Relaxed structures: AuCu5Sn6

Films of AuCu5Sn6 with (11-20) faces were cut to different thicknesses. Each has the bulk's composition, and bare surfaces. Indices refer to the conventional cell of the ordered crystal (P-31m). On the hexagonal axes of the simpler crystal in which Cu and Au aren't told apart, (11-20) is of the type {10-10}. The in-plane lattice was held at the bulk's, and all atoms relaxed.

AuCu5Sn6 (P-31m), relaxed in PBEsol:
{"group": "P-31m", "cell": {"a": 7.196, "c": 5.09}, "sites": [["Au", "1a", 0, 0, 0], ["Cu", "1b", 0, 0, 0.5], ["Cu", "2c", "1/3", "2/3", 0], ["Cu", "2d", "1/3", "2/3", 0.5], ["Sn", "6k", 0, 0.3449, 0.745]]}

The (11-20) surface of AuCu5Sn6 (P-31m), 3.6 Å film, relaxed in r2SCAN:
12
Lattice="5.1226 0 0 0 12.5313 0 0 0 15.4825" pbc="T T F"
Sn 3.786 4.105 6.823
Sn 3.786 8.426 6.823
Sn 3.861 0 6.877
Cu 2.561 2.042 7.741
Cu 0 2.095 7.741
Au 0 6.266 7.741
Cu 2.561 6.266 7.741
Cu 0 10.437 7.741
Cu 2.561 10.489 7.741
Sn 1.261 0 8.605
Sn 1.336 4.105 8.659
Sn 1.336 8.426 8.659

The (11-20) surface of AuCu5Sn6 (P-31m), 3.6 Å film, relaxed in PBEsol:
12
Lattice="5.0905 0 0 0 12.4634 0 0 0 15.4825" pbc="T T F"
Sn 3.764 4.082 6.819
Sn 3.764 8.381 6.819
Sn 3.835 0 6.867
Cu 2.545 2.031 7.741
Cu 0 2.079 7.741
Au 0 6.232 7.741
Cu 2.545 6.232 7.741
Cu 0 10.384 7.741
Cu 2.545 10.432 7.741
Sn 1.256 0 8.616
Sn 1.327 4.082 8.664
Sn 1.327 8.381 8.664

The (11-20) surface of AuCu5Sn6 (P-31m), 7.2 Å film, relaxed in r2SCAN:
24
Lattice="5.1226 0 0 0 12.5313 0 0 0 19.0808" pbc="T T F"
Sn 3.791 4.024 6.716
Sn 3.791 8.507 6.716
Sn 3.897 0 6.965
Au 0.046 6.266 7.471
Cu 2.62 6.266 7.657
Cu 2.6 2.041 7.939
Cu 2.6 10.49 7.939
Cu 5.107 2.083 7.975
Cu 5.107 10.448 7.975
Sn 1.332 4.175 8.697
Sn 1.332 8.356 8.697
Sn 1.303 0 8.89
Sn 3.819 6.266 10.191
Sn 3.79 2.091 10.383
Sn 3.79 10.441 10.383
Cu 0.016 4.182 11.106
Cu 2.522 4.224 11.142
Cu 0.016 8.349 11.106
Cu 2.522 8.307 11.142
Cu 2.502 0 11.424
Au 5.076 0 11.61
Sn 1.225 6.266 12.116
Sn 1.331 2.242 12.365
Sn 1.331 10.29 12.365

The (11-20) surface of AuCu5Sn6 (P-31m), 7.2 Å film, relaxed in PBEsol:
24
Lattice="5.0905 0 0 0 12.4634 0 0 0 19.0808" pbc="T T F"
Sn 3.759 4.01 6.743
Sn 3.759 8.453 6.743
Sn 3.863 0 6.959
Au 0.055 6.232 7.484
Cu 2.598 6.232 7.665
Cu 2.556 2.028 7.909
Cu 5.082 2.07 7.942
Cu 2.556 10.435 7.909
Cu 5.082 10.393 7.942
Sn 1.316 4.15 8.761
Sn 1.316 8.314 8.761
Sn 1.283 0 8.929
Sn 3.807 6.232 10.152
Sn 3.774 2.082 10.32
Sn 3.774 10.381 10.32
Cu 0.008 4.161 11.139
Cu 0.008 8.302 11.139
Cu 2.534 4.203 11.172
Cu 2.534 8.26 11.172
Cu 2.493 0 11.416
Au 5.036 0 11.597
Sn 1.228 6.232 12.122
Sn 1.332 2.222 12.338
Sn 1.332 10.242 12.338

The (11-20) surface of AuCu5Sn6 (P-31m), 10.8 Å film, relaxed in r2SCAN:
36
Lattice="5.1226 0 0 0 12.5313 0 0 0 22.679" pbc="T T F"
Sn 3.864 0 6.735
Sn 3.739 4.116 6.698
Sn 3.739 8.415 6.698
Cu 2.571 2.054 7.819
Cu 5.089 2.094 7.822
Au 5.111 6.266 7.771
Cu 5.089 10.438 7.822
Cu 2.571 10.478 7.819
Cu 2.553 6.266 7.871
Sn 1.274 0 8.743
Sn 1.301 4.096 8.869
Sn 1.301 8.435 8.869
Sn 3.797 2.154 10.164
Sn 3.797 10.377 10.164
Sn 3.827 6.266 10.293
Au 0 0 11.34
Cu 2.561 0 11.34
Cu 0 4.166 11.34
Cu 2.561 4.181 11.34
Cu 0 8.365 11.34
Cu 2.561 8.35 11.34
Sn 1.296 6.266 12.386
Sn 1.326 2.154 12.515
Sn 1.326 10.377 12.515
Sn 3.821 4.096 13.81
Sn 3.821 8.435 13.81
Sn 3.849 0 13.937
Cu 2.57 6.266 14.808
Cu 0.034 2.094 14.857
Cu 2.552 2.054 14.86
Au 0.012 6.266 14.908
Cu 0.034 10.438 14.857
Cu 2.552 10.478 14.86
Sn 1.259 0 15.944
Sn 1.384 4.116 15.981
Sn 1.384 8.415 15.981

The (11-20) surface of AuCu5Sn6 (P-31m), 10.8 Å film, relaxed in PBEsol:
36
Lattice="5.0905 0 0 0 12.4634 0 0 0 22.679" pbc="T T F"
Sn 3.711 4.092 6.726
Sn 3.711 8.372 6.726
Sn 3.837 0 6.779
Cu 2.539 2.046 7.819
Cu 5.067 2.082 7.823
Au 0 6.232 7.754
Cu 2.539 10.417 7.819
Cu 5.067 10.382 7.823
Cu 2.538 6.232 7.866
Sn 1.273 0 8.794
Sn 1.286 4.08 8.911
Sn 1.286 8.384 8.911
Sn 3.774 2.142 10.152
Sn 3.774 10.321 10.152
Sn 3.803 6.232 10.268
Au 0 0 11.34
Cu 2.545 0 11.34
Cu 0 4.148 11.34
Cu 2.545 4.161 11.34
Cu 0 8.315 11.34
Cu 2.545 8.303 11.34
Sn 1.287 6.232 12.411
Sn 1.316 2.142 12.527
Sn 1.316 10.321 12.527
Sn 3.805 4.08 13.769
Sn 3.805 8.384 13.769
Sn 3.817 0 13.885
Cu 2.552 6.232 14.813
Cu 2.552 2.046 14.86
Cu 0.023 2.082 14.856
Au 0 6.232 14.925
Cu 0.023 10.382 14.856
Cu 2.552 10.417 14.86
Sn 1.253 0 15.9
Sn 1.379 4.092 15.953
Sn 1.379 8.372 15.953
